Relaxed structures: Zr3Sn

In Zr3Sn, one Zr atom in 24 was replaced by Y or W. All runs used one cell of 32 atoms, in which the atoms and the lattice relaxed.

Y substituting for Zr in Zr3Sn (Pm-3n), 1 in 24, relaxed in PBEsol (VASP):
{"group": "I-4m2", "cell": {"a": 11.165, "c": 11.182}, "sites": [["Sn", "8i", 0, 0.2477, 0.8767], ["Sn", "8i", 0, 0.2497, 0.3741], ["Y", "2d", 0, 0.5, 0.75], ["Zr", "2a", 0, 0, 0], ["Zr", "2b", 0, 0, 0.5], ["Zr", "2c", 0, 0.5, 0.25], ["Zr", "4e", 0, 0, 0.2502], ["Zr", "4f", 0, 0.5, 0.0078], ["Zr", "16j", 0.1248, 0.2473, 0.6224], ["Zr", "16j", 0.1257, 0.2498, 0.1254]]}

W substituting for Zr in Zr3Sn (Pm-3n), 1 in 24, relaxed in PBEsol (VASP):
{"group": "I-4m2", "cell": {"a": 11.092, "c": 11.096}, "sites": [["Sn", "8i", 0, 0.2506, 0.874], ["Sn", "8i", 0, 0.2507, 0.3758], ["W", "2d", 0, 0.5, 0.75], ["Zr", "2a", 0, 0, 0], ["Zr", "2b", 0, 0, 0.5], ["Zr", "2c", 0, 0.5, 0.25], ["Zr", "4e", 0, 0, 0.2493], ["Zr", "4f", 0, 0.5, 0.5135], ["Zr", "16j", 0.1245, 0.2533, 0.6277], ["Zr", "16j", 0.1245, 0.2506, 0.1241]]}
